Relaxed structures: BAs

One point defect at a time was put into BAs: As vacancy; As interstitial; F interstitial. The perfect cell has 32 atoms. Its lattice was held, and the atoms relaxed.

A neutral As vacancy in BAs (F-43m), 32-atom cell, spin-polarized, relaxed in PBEsol (GPAW):
{"group": "I-43m", "cell": {"a": 9.552}, "sites": [["As", "6b", 0, 0, 0.5], ["As", "24g", 0.0011, 0.2486, 0.7514], ["B", "8c", 0.1314, 0.1314, 0.1314], ["B", "24g", 0.1247, 0.375, 0.375]]}

A neutral As interstitial in BAs (F-43m), 32-atom cell, spin-polarized, relaxed in PBEsol (GPAW):
33
Lattice="-4.776 -4.776 4.776 -4.776 4.776 -4.776 -4.776 -4.776 -4.776" pbc="T T T"
B -9.564 -2.304 -7.216
As -10.779 -3.457 -5.999
As -8.345 -1.164 -6.002
B -7.133 -2.304 -4.78
B -9.557 -0.023 -4.78
B -9.629 -4.431 -4.684
B -7.061 2.103 -4.682
As -13.108 -3.659 -3.684
As -5.908 -1.167 -3.567
As -8.387 -3.389 -3.478
As -8.304 1.061 -3.478
B -4.877 -2.637 -2.589
B -9.437 -7.087 -2.456
B -7.253 -4.792 -2.455
B -11.902 -4.8 -2.441
B -9.588 -2.283 -2.304
B -7.102 -0.044 -2.305
As -10.611 -8.187 -1.254
As -6.078 -3.692 -1.254
As -8.345 -5.94 -1.211
As -10.687 -3.647 -1.223
As -8.345 -1.164 -1.185
As -3.945 -2.189 -0.938
As -3.188 -0.135 -0.935
B -7.138 -2.34 -0.085
B -7.198 -7.111 -0.012
B -9.492 -4.768 -0.012
As -8.358 -3.444 1.092
As -5.887 -1.163 1.098
As -1.25 -1.165 1.099
As -6.006 -5.936 1.209
B -7.037 -4.467 2.186
B -4.776 -4.764 4.691
